Relaxed structures: Pb3S2Te

Films of Pb3S2Te with (010) faces were cut to different thicknesses. Each has the bulk's composition, and bare surfaces. Indices refer to the conventional cell of the ordered crystal (C2/c). On the cubic axes of the simpler crystal in which S and Te aren't told apart, (010) is of the type {110}. The in-plane lattice was held at the bulk's, and all atoms relaxed.

The (010) surface of Pb3S2Te (C2/c), 6.5 Å film, relaxed in r2SCAN:
12
Lattice="7.554 -0.0011 0 -2.5402 7.0549 0 0 0 17.5669" pbc="T T F"
Te 0.618 3.527 6.428
Pb 3.331 1.629 6.823
Pb 5.46 5.425 6.823
S 5.665 -0.001 6.857
S 1.888 0 8.786
Pb -0.635 1.764 8.783
S 4.395 3.527 8.781
Pb 1.872 5.291 8.783
Pb 2.953 1.898 10.744
S 0.618 3.527 10.71
Pb -1.716 5.157 10.744
Te 5.665 -0.001 11.139

The (010) surface of Pb3S2Te (C2/c), 6.5 Å film, relaxed in PBEsol:
12
Lattice="7.4507 0.0003 0 -2.5042 6.9842 0 0 0 17.5669" pbc="T T F"
Te 0.611 3.492 6.466
Pb 3.272 1.624 6.842
Pb 5.4 5.36 6.842
S 5.588 0 6.875
S 1.863 0 8.784
Pb -0.626 1.746 8.783
S 4.336 3.492 8.782
Pb 1.847 5.238 8.783
Pb 2.927 1.868 10.725
S 0.611 3.492 10.692
Pb -1.706 5.116 10.725
Te 5.588 0 11.101

The (010) surface of Pb3S2Te (C2/c), 13.0 Å film, relaxed in r2SCAN:
24
Lattice="7.554 -0.0011 0 -2.5402 7.0549 0 0 0 24.0723" pbc="T T F"
Te 0.618 3.527 6.169
Pb 3.252 1.672 6.613
Pb 5.538 5.381 6.613
S 5.665 -0.001 6.858
S 4.395 3.527 8.329
S 1.888 0 8.354
Pb -0.604 1.791 8.444
Pb 1.84 5.264 8.444
Pb 3.072 1.928 10.938
Pb -1.836 5.126 10.938
Te 5.665 -0.001 11.038
S 0.618 3.527 11.291
S 4.395 3.527 12.781
Te 1.888 0 13.034
Pb 6.849 1.927 13.134
Pb 1.941 5.126 13.134
Pb 3.173 1.79 15.628
Pb 5.617 5.263 15.628
S 5.665 -0.001 15.719
S 0.618 3.527 15.743
S 1.888 0 17.214
Pb -0.525 1.673 17.459
Pb 1.761 5.381 17.459
Te 4.395 3.527 17.903

The (010) surface of Pb3S2Te (C2/c), 13.0 Å film, relaxed in PBEsol:
24
Lattice="7.4507 0.0003 0 -2.5042 6.9842 0 0 0 24.0723" pbc="T T F"
Te 0.611 3.492 6.287
Pb 3.205 1.642 6.794
Pb 5.467 5.343 6.794
S 5.588 0 6.952
S 4.336 3.492 8.503
S 1.863 0 8.574
Pb -0.586 1.787 8.569
Pb 1.807 5.198 8.569
Te 5.588 0 11.039
Pb 3.044 1.917 10.96
Pb 5.628 5.067 10.96
S 0.611 3.492 11.196
S 4.336 3.492 12.877
Te 1.863 0 13.034
Pb -0.681 1.917 13.112
Pb 1.902 5.067 13.112
S 5.588 0 15.498
Pb 3.139 1.787 15.503
Pb 5.533 5.198 15.503
S 0.611 3.492 15.569
S 1.863 0 17.12
Pb -0.521 1.641 17.278
Pb 1.742 5.343 17.278
Te 4.336 3.492 17.785

The (010) surface of Pb3S2Te (C2/c), 19.5 Å film, relaxed in r2SCAN:
36
Lattice="7.554 -0.0011 0 -2.5402 7.0549 0 0 0 30.5777" pbc="T T F"
Te 0.618 3.527 6.173
Pb 3.246 1.648 6.699
Pb 5.544 5.405 6.699
S 5.665 -0.001 6.837
S 4.395 3.527 8.418
S 1.888 0 8.529
Pb -0.6 1.789 8.484
Pb 1.836 5.265 8.484
Te 5.665 -0.001 10.939
Pb 3.081 1.993 10.895
Pb 5.709 5.06 10.895
S 0.618 3.527 11.103
Te 1.888 0 12.961
S 4.395 3.527 13.076
Pb 6.858 1.894 13.171
Pb 1.933 5.16 13.171
S 5.665 -0.001 15.234
Pb 3.142 1.763 15.289
S 0.618 3.527 15.344
Pb -1.905 5.291 15.289
Pb -0.574 1.633 17.407
Pb 1.811 5.422 17.407
S 1.888 0 17.501
Te 4.395 3.527 17.617
S 5.665 -0.001 19.475
Te 0.618 3.527 19.638
Pb 3.203 1.533 19.683
Pb -1.966 5.521 19.683
S 4.395 3.527 22.049
Pb 6.884 1.737 22.094
Pb 1.907 5.316 22.094
S 1.888 0 22.16
S 0.618 3.527 23.741
Pb 3.037 1.878 23.879
Pb -1.801 5.176 23.879
Te 5.665 -0.001 24.405

The (010) surface of Pb3S2Te (C2/c), 19.5 Å film, relaxed in PBEsol:
36
Lattice="7.4507 0.0003 0 -2.5042 6.9842 0 0 0 30.5777" pbc="T T F"
Te 0.611 3.492 6.322
Pb 3.203 1.615 6.861
Pb 5.469 5.369 6.861
S 5.588 0 6.965
Pb -0.582 1.79 8.632
S 4.336 3.492 8.566
Pb 1.803 5.195 8.632
S 1.863 0 8.717
Pb 3.053 1.968 10.941
Pb 5.619 5.017 10.941
Te 5.588 0 11.012
S 0.611 3.492 11.115
Te 1.863 0 12.99
S 4.336 3.492 13.129
Pb 6.767 1.886 13.21
Pb 1.905 5.098 13.21
S 5.588 0 15.214
Pb 3.099 1.746 15.289
Pb -1.878 5.238 15.289
S 0.611 3.492 15.364
S 1.863 0 17.448
Pb -0.568 1.606 17.368
Pb 1.79 5.378 17.368
Te 4.336 3.492 17.587
S 5.588 0 19.463
Pb 3.146 1.524 19.637
Te 0.611 3.492 19.565
Pb -1.924 5.46 19.637
Pb 6.78 1.703 21.946
S 4.336 3.492 21.861
Pb 1.892 5.282 21.946
S 1.863 0 22.011
S 0.611 3.492 23.612
Pb 2.996 1.877 23.717
Pb -1.774 5.107 23.717
Te 5.588 0 24.256
